Computed properties of Mg2CaHgSe4 (R3m)

This crystal was modelled from Mg2CdZnO4 (R3m; itself made from ZnO by substitution) by replacing Cd by Ge, then replacing Zn by Hg, then replacing Ge by Ca, then replacing O by Se.

Method
PBE: plane-wave DFT, gave the structure
SevenNet-l3i5: machine-learned potential, relaxed for itself
r2SCAN: meta-GGA DFT, at the PBE geometry

Computing times, on virtual CPUs of a shared Intel Xeon (Granite Rapids) server
Method | k-points | One run
PBE | 7×7×7 | 59 s on 1 CPU
r2SCAN | 7×7×7 | 3.3 min on 1 CPU
SevenNet-l3i5 | n/a | under 1 s on 1 CPU
One run is the wall time to compute the 8-atom cell from scratch, at fixed geometry with those k-points, plus any analysis of its bands, orbitals and charges, which differs between methods.

A machine-learned potential finds that this structure, once disturbed, distorts and gains at least 36 meV per atom. Spin-orbit coupling is left out of the properties listed below, though the crystal holds Hg. In PBE, the valence edge lies off the points of symmetry and was only roughly located, which at times puts the hole mass 10% or more off.

Structure
The crystal is trigonal, R3m (No. 160, hexagonal axes), with a = 4.045 Å, c = 39.417 Å. Its sites are Se 3a (0, 0, 0.6204), 3a (0, 0, 0.8754), 3a (0, 0, 0.1307), 3a (0, 0, 0.3734); Mg 3a (0, 0, 0.2483), 3a (0, 0, 0.5025); Hg 3a (0, 0, 0.9975); Ca 3a (0, 0, 0.7519). Ca has 6 Se at 2.94 to 2.95 Å; Mg has 6 Se at 2.78 to 2.81 Å; Hg has 6 Se at 2.87 to 2.90 Å.

Stability
At 0 K, SevenNet-l3i5 finds it unstable against strain.

Properties
Property | Method and value
Band gap (eV) | PBE gives 0.63, r2SCAN gives 1.00
Formation energy (eV/atom) | PBE gives −1.084, SevenNet-l3i5 gives −1.069
Volume per atom (Å³) | PBE gives 23.28, SevenNet-l3i5 gives 23.42
Harmonic-mean electron mass (m_e) | PBE gives 0.309
Harmonic-mean hole mass (m_e) | PBE gives 0.50

In PBE the gap is indirect; the valence edge is mainly Se p; the conduction edge is mainly Hg s and Se p.